Relaxed structures: HoH2O2Cl

Films of HoH2O2Cl with (010) faces were cut to different thicknesses. Each has the bulk's composition, and bare surfaces. The in-plane lattice was held at the bulk's, and all atoms relaxed.

HoH2O2Cl (P21/m), spin-polarized, relaxed in PBEsol (our DFT code):
{"group": "P2_1/m", "cell": {"a": 6.123, "b": 3.583, "c": 6.517, "beta": 106.18}, "sites": [["Cl", "2e", 0.2674, 0.25, 0.0647], ["H", "2e", 0.143, 0.75, 0.8105], ["H", "2e", 0.3704, 0.25, 0.7343], ["Ho", "2e", 0.2146, 0.75, 0.3848], ["O", "2e", 0.0476, 0.75, 0.6617], ["O", "2e", 0.3954, 0.25, 0.5918]]}

HoH2O2Cl (P21/m), spin-polarized, relaxed in r2SCAN (VASP):
{"group": "P2_1/m", "cell": {"a": 6.187, "b": 3.606, "c": 6.598, "beta": 106.24}, "sites": [["Cl", "2e", 0.2679, 0.25, 0.0706], ["H", "2e", 0.1418, 0.75, 0.8053], ["H", "2e", 0.3752, 0.25, 0.7322], ["Ho", "2e", 0.2157, 0.75, 0.3863], ["O", "2e", 0.0473, 0.75, 0.6605], ["O", "2e", 0.3956, 0.25, 0.5916]]}

HoH2O2Cl (P21/m), spin-polarized, relaxed in mBEEF (VASP):
{"group": "P2_1/m", "cell": {"a": 6.316, "b": 3.596, "c": 6.662, "beta": 104.31}, "sites": [["Cl", "2e", 0.2734, 0.25, 0.0782], ["H", "2e", 0.1254, 0.75, 0.7994], ["H", "2e", 0.372, 0.25, 0.7283], ["Ho", "2e", 0.2209, 0.75, 0.3902], ["O", "2e", 0.0403, 0.75, 0.6581], ["O", "2e", 0.3927, 0.25, 0.59]]}

The (010) surface of HoH2O2Cl (P21/m), 3.6 Å film, spin-polarized, relaxed in PBEsol (our DFT code):
12
Lattice="6.5178 -0.0001 0 -1.7065 5.8802 0 0 0 14.7913" pbc="T T F"
H 3.869 0.635 5.306
Cl -1.335 5.098 5.97
H 0.747 3.56 6.078
O 3.554 0.342 6.174
O 1.564 3.185 6.464
Ho 1.903 1.177 7.365
Ho 2.908 4.704 7.426
O 3.248 2.696 8.327
O 1.257 5.538 8.617
H 4.065 2.32 8.713
Cl 6.147 0.782 8.821
H 0.942 5.245 9.486

The (010) surface of HoH2O2Cl (P21/m), 5.4 Å film, spin-polarized, relaxed in PBEsol (our DFT code):
18
Lattice="6.5178 -0.0001 0 -1.7065 5.8802 0 0 0 16.5827" pbc="T T F"
Cl -1.457 5.748 5.24
H 1.731 3.847 5.461
H 4.761 0.067 6.211
O 2.035 3.247 6.16
Ho 2.037 1.142 6.549
O 3.908 0.026 6.709
H 4.015 1.96 8.291
Cl 0.053 2.155 8.291
O 3.066 2.204 8.291
Ho 1.962 4.252 8.291
H -0.803 5.023 8.291
O 0.054 5.482 8.291
O 3.908 0.026 9.874
Ho 2.037 1.142 10.034
H 4.761 0.067 10.371
O 2.035 3.247 10.422
H 1.731 3.847 11.121
Cl -1.457 5.748 11.343
